Relaxed structures: PdAu6Sn

In PdAu6Sn, one Sn atom in 6 was replaced by Al, Sb or Pb. All runs used one cell of 48 atoms, in which the atoms and the lattice relaxed.

PdAu6Sn (P-6m2), relaxed in r2SCAN:
{"group": "P-6m2", "cell": {"a": 5.821, "c": 4.845}, "sites": [["Au", "3j", 0.0037, 0.5018, 0], ["Au", "3k", 0.1646, 0.3292, 0.5], ["Pd", "1a", 0, 0, 0], ["Sn", "1f", "2/3", "1/3", 0.5]]}

PdAu6Sn (P-6m2), relaxed in PBEsol:
{"group": "P-6m2", "cell": {"a": 5.779, "c": 4.78}, "sites": [["Au", "3j", 0.0041, 0.502, 0], ["Au", "3k", 0.1646, 0.3291, 0.5], ["Pd", "1a", 0, 0, 0], ["Sn", "1f", "2/3", "1/3", 0.5]]}

PdAu6Sn (P-6m2), relaxed in r2SCAN+rVV10:
{"group": "P-6m2", "cell": {"a": 5.787, "c": 4.818}, "sites": [["Au", "3j", 0.0034, 0.5017, 0], ["Au", "3k", 0.1647, 0.3294, 0.5], ["Pd", "1a", 0, 0, 0], ["Sn", "1f", "2/3", "1/3", 0.5]]}

Al substituting for Sn in PdAu6Sn (P-6m2), 1 in 6, relaxed in r2SCAN:
{"group": "P-62m", "cell": {"a": 10.059, "c": 9.651}, "sites": [["Al", "1b", 0, 0, 0.5], ["Au", "3f", 0, 0.5013, 0], ["Au", "3g", 0, 0.5042, 0.5], ["Au", "6i", 0, 0.1644, 0.2559], ["Au", "6j", 0.1647, 0.8324, 0], ["Au", "6k", 0.1601, 0.8358, 0.5], ["Au", "12l", 0.1648, 0.4964, 0.2515], ["Pd", "6i", 0, 0.6653, 0.2486], ["Sn", "1a", 0, 0, 0], ["Sn", "2c", "1/3", "2/3", 0], ["Sn", "2d", "1/3", "2/3", 0.5]]}

Al substituting for Sn in PdAu6Sn (P-6m2), 1 in 6, relaxed in PBEsol:
{"group": "P-62m", "cell": {"a": 9.983, "c": 9.529}, "sites": [["Al", "1b", 0, 0, 0.5], ["Au", "3f", 0, 0.5015, 0], ["Au", "3g", 0, 0.5037, 0.5], ["Au", "6i", 0, 0.165, 0.2551], ["Au", "6j", 0.1646, 0.8324, 0], ["Au", "6k", 0.1605, 0.8354, 0.5], ["Au", "12l", 0.1647, 0.4963, 0.2512], ["Pd", "6i", 0, 0.6653, 0.2489], ["Sn", "1a", 0, 0, 0], ["Sn", "2c", "1/3", "2/3", 0], ["Sn", "2d", "1/3", "2/3", 0.5]]}

Al substituting for Sn in PdAu6Sn (P-6m2), 1 in 6, relaxed in r2SCAN+rVV10:
{"group": "P-62m", "cell": {"a": 10.004, "c": 9.587}, "sites": [["Al", "1a", 0, 0, 0], ["Au", "3f", 0, 0.5038, 0], ["Au", "3g", 0, 0.5012, 0.5], ["Au", "6i", 0, 0.1646, 0.2446], ["Au", "6j", 0.1604, 0.8357, 0], ["Au", "6k", 0.1647, 0.8325, 0.5], ["Au", "12l", 0.165, 0.4966, 0.2486], ["Pd", "6i", 0, 0.6652, 0.2513], ["Sn", "1b", 0, 0, 0.5], ["Sn", "2c", "1/3", "2/3", 0], ["Sn", "2d", "1/3", "2/3", 0.5]]}

Sb substituting for Sn in PdAu6Sn (P-6m2), 1 in 6, relaxed in r2SCAN:
{"group": "P-62m", "cell": {"a": 10.101, "c": 9.678}, "sites": [["Au", "3f", 0, 0.4974, 0], ["Au", "3g", 0, 0.4992, 0.5], ["Au", "6i", 0, 0.8308, 0.2489], ["Au", "6j", 0.1646, 0.3336, 0], ["Au", "6k", 0.165, 0.3355, 0.5], ["Au", "12l", 0.1647, 0.6663, 0.2497], ["Pd", "6i", 0, 0.3329, 0.2504], ["Sb", "1b", 0, 0, 0.5], ["Sn", "1a", 0, 0, 0], ["Sn", "2c", "1/3", "2/3", 0], ["Sn", "2d", "1/3", "2/3", 0.5]]}

Sb substituting for Sn in PdAu6Sn (P-6m2), 1 in 6, relaxed in PBEsol:
{"group": "P-62m", "cell": {"a": 10.026, "c": 9.55}, "sites": [["Au", "3f", 0, 0.4974, 0], ["Au", "3g", 0, 0.4987, 0.5], ["Au", "6i", 0, 0.8308, 0.2492], ["Au", "6j", 0.1648, 0.3336, 0], ["Au", "6k", 0.165, 0.3349, 0.5], ["Au", "12l", 0.1645, 0.6664, 0.2498], ["Pd", "6i", 0, 0.333, 0.2505], ["Sb", "1b", 0, 0, 0.5], ["Sn", "1a", 0, 0, 0], ["Sn", "2c", "1/3", "2/3", 0], ["Sn", "2d", "1/3", "2/3", 0.5]]}

Sb substituting for Sn in PdAu6Sn (P-6m2), 1 in 6, relaxed in r2SCAN+rVV10:
{"group": "P-62m", "cell": {"a": 10.041, "c": 9.621}, "sites": [["Au", "3f", 0, 0.4977, 0], ["Au", "3g", 0, 0.4993, 0.5], ["Au", "6i", 0, 0.8309, 0.2489], ["Au", "6j", 0.1648, 0.3337, 0], ["Au", "6k", 0.1652, 0.3354, 0.5], ["Au", "12l", 0.1649, 0.6662, 0.2497], ["Pd", "6i", 0, 0.3329, 0.2504], ["Sb", "1b", 0, 0, 0.5], ["Sn", "1a", 0, 0, 0], ["Sn", "2c", "1/3", "2/3", 0], ["Sn", "2d", "1/3", "2/3", 0.5]]}

Pb substituting for Sn in PdAu6Sn (P-6m2), 1 in 6, relaxed in r2SCAN:
{"group": "P-62m", "cell": {"a": 10.113, "c": 9.69}, "sites": [["Au", "3f", 0, 0.5016, 0], ["Au", "3g", 0, 0.5004, 0.5], ["Au", "6i", 0, 0.171, 0.2542], ["Au", "6j", 0.1669, 0.8289, 0], ["Au", "6k", 0.1637, 0.8285, 0.5], ["Au", "12l", 0.1647, 0.499, 0.2504], ["Pb", "1a", 0, 0, 0], ["Pd", "6i", 0, 0.668, 0.2486], ["Sn", "1b", 0, 0, 0.5], ["Sn", "2c", "1/3", "2/3", 0], ["Sn", "2d", "1/3", "2/3", 0.5]]}

Pb substituting for Sn in PdAu6Sn (P-6m2), 1 in 6, relaxed in PBEsol:
{"group": "P-62m", "cell": {"a": 10.035, "c": 9.561}, "sites": [["Au", "3f", 0, 0.5012, 0], ["Au", "3g", 0, 0.5022, 0.5], ["Au", "6i", 0, 0.1709, 0.2465], ["Au", "6j", 0.164, 0.8293, 0], ["Au", "6k", 0.1669, 0.8295, 0.5], ["Au", "12l", 0.1645, 0.4987, 0.2497], ["Pb", "1b", 0, 0, 0.5], ["Pd", "6i", 0, 0.6676, 0.2511], ["Sn", "1a", 0, 0, 0], ["Sn", "2c", "1/3", "2/3", 0], ["Sn", "2d", "1/3", "2/3", 0.5]]}

Pb substituting for Sn in PdAu6Sn (P-6m2), 1 in 6, relaxed in r2SCAN+rVV10:
{"group": "P-62m", "cell": {"a": 10.052, "c": 9.632}, "sites": [["Au", "3f", 0, 0.4994, 0], ["Au", "3g", 0, 0.4981, 0.5], ["Au", "6i", 0, 0.8292, 0.2461], ["Au", "6j", 0.164, 0.3349, 0], ["Au", "6k", 0.1671, 0.3377, 0.5], ["Au", "12l", 0.1648, 0.6657, 0.2497], ["Pb", "1b", 0, 0, 0.5], ["Pd", "6i", 0, 0.3321, 0.2513], ["Sn", "1a", 0, 0, 0], ["Sn", "2c", "1/3", "2/3", 0], ["Sn", "2d", "1/3", "2/3", 0.5]]}
